Relaxed structures: FePt5

Films of FePt5 with (110) faces were cut to different thicknesses. Each has the bulk's composition, and bare surfaces. Indices refer to the conventional cell of the ordered crystal (P4/mmm). On the cubic axes of the simpler crystal in which Fe and Pt aren't told apart, (110) is of the type {100}. The in-plane lattice was held at the bulk's, and all atoms relaxed.

FePt5 (P4/mmm), spin-polarized, relaxed in PBEsol:
{"group": "P4/mmm", "cell": {"a": 2.736, "c": 11.617}, "sites": [["Fe", "1a", 0, 0, 0], ["Pt", "1d", 0.5, 0.5, 0.5], ["Pt", "2g", 0, 0, 0.3287], ["Pt", "2h", 0.5, 0.5, 0.1527]]}

The (110) surface of FePt5 (P4/mmm), 3.9 Å film, spin-polarized, relaxed in PBEsol:
12
Lattice="11.6169 0 0 0 3.8694 0 0 0 14.9266" pbc="T T F"
Pt 5.808 0 6.514
Pt 3.879 1.935 6.518
Pt 7.738 1.935 6.518
Pt 1.87 0 6.566
Pt 9.747 0 6.566
Fe 0 1.935 6.632
Fe 0 0 8.294
Pt 3.879 0 8.409
Pt 7.738 0 8.409
Pt 1.87 1.935 8.361
Pt 5.808 1.935 8.412
Pt 9.747 1.935 8.361

The (110) surface of FePt5 (P4/mmm), 3.9 Å film, spin-polarized, relaxed in r2SCAN (doubtful):
12
Lattice="11.7448 0 0 0 3.8977 0 0 0 14.9266" pbc="T T F"
Fe 0 1.949 6.393
Pt 1.734 0 6.552
Pt 5.872 0 6.555
Pt 10.011 0 6.552
Pt 3.834 1.949 6.55
Pt 7.911 1.949 6.55
Pt 3.834 0 8.376
Pt 7.911 0 8.376
Pt 1.734 1.949 8.374
Pt 5.872 1.949 8.371
Pt 10.011 1.949 8.374
Fe 0 0 8.534

The (110) surface of FePt5 (P4/mmm), 5.8 Å film, spin-polarized, relaxed in PBEsol:
18
Lattice="11.6169 0 0 0 3.8694 0 0 0 16.8531" pbc="T T F"
Pt 5.808 0 6.536
Pt 3.835 1.935 6.529
Pt 7.782 1.935 6.529
Pt 1.829 0 6.574
Pt 9.788 0 6.574
Fe 0 1.935 6.564
Fe 0 0 8.427
Pt 3.826 0 8.427
Pt 7.791 0 8.427
Pt 1.753 1.935 8.427
Pt 5.808 1.935 8.427
Pt 9.864 1.935 8.427
Pt 1.829 0 10.279
Pt 5.808 0 10.317
Pt 9.788 0 10.279
Fe 0 1.935 10.289
Pt 3.835 1.935 10.324
Pt 7.782 1.935 10.324

The (110) surface of FePt5 (P4/mmm), 5.8 Å film, spin-polarized, relaxed in r2SCAN:
18
Lattice="11.7448 0 0 0 3.8977 0 0 0 16.8531" pbc="T T F"
Pt 5.872 0 6.542
Fe 0 1.949 6.481
Pt 3.873 1.949 6.536
Pt 7.872 1.949 6.536
Pt 1.842 0 6.565
Pt 9.903 0 6.565
Fe 0 0 8.427
Pt 3.857 0 8.427
Pt 7.888 0 8.427
Pt 1.744 1.949 8.427
Pt 5.872 1.949 8.427
Pt 10.001 1.949 8.427
Pt 1.842 0 10.288
Pt 5.872 0 10.311
Pt 9.903 0 10.288
Pt 3.873 1.949 10.317
Pt 7.872 1.949 10.317
Fe 0 1.949 10.372

The (110) surface of FePt5 (P4/mmm), 7.7 Å film, spin-polarized, relaxed in PBEsol:
24
Lattice="11.6169 0 0 0 3.8694 0 0 0 18.7797" pbc="T T F"
Pt 5.808 0 6.5
Pt 3.848 1.935 6.532
Pt 7.769 1.935 6.532
Pt 1.829 0 6.574
Pt 9.788 0 6.574
Fe 0 1.935 6.577
Fe 0 0 8.418
Pt 3.826 0 8.435
Pt 7.791 0 8.435
Pt 1.759 1.935 8.434
Pt 5.808 1.935 8.42
Pt 9.858 1.935 8.434
Pt 1.759 0 10.346
Pt 9.858 0 10.346
Pt 3.826 1.935 10.344
Pt 7.791 1.935 10.344
Pt 5.808 0 10.36
Fe 0 1.935 10.361
Fe 0 0 12.203
Pt 3.848 0 12.248
Pt 7.769 0 12.248
Pt 1.829 1.935 12.206
Pt 9.788 1.935 12.206
Pt 5.808 1.935 12.279

The (110) surface of FePt5 (P4/mmm), 7.7 Å film, spin-polarized, relaxed in r2SCAN:
24
Lattice="11.7448 0 0 0 3.8977 0 0 0 18.7797" pbc="T T F"
Pt 5.872 0 6.507
Fe 0 1.949 6.489
Pt 3.894 1.949 6.531
Pt 7.851 1.949 6.531
Pt 1.84 0 6.555
Pt 9.905 0 6.555
Fe 0 0 8.428
Pt 3.857 0 8.436
Pt 7.888 0 8.436
Pt 1.762 1.949 8.421
Pt 5.872 1.949 8.427
Pt 9.983 1.949 8.421
Pt 3.857 1.949 10.344
Pt 7.888 1.949 10.344
Pt 1.762 0 10.359
Pt 5.872 0 10.353
Pt 9.983 0 10.359
Fe 0 1.949 10.352
Pt 3.894 0 12.248
Pt 7.851 0 12.248
Pt 1.84 1.949 12.225
Pt 9.905 1.949 12.225
Fe 0 0 12.29
Pt 5.872 1.949 12.273
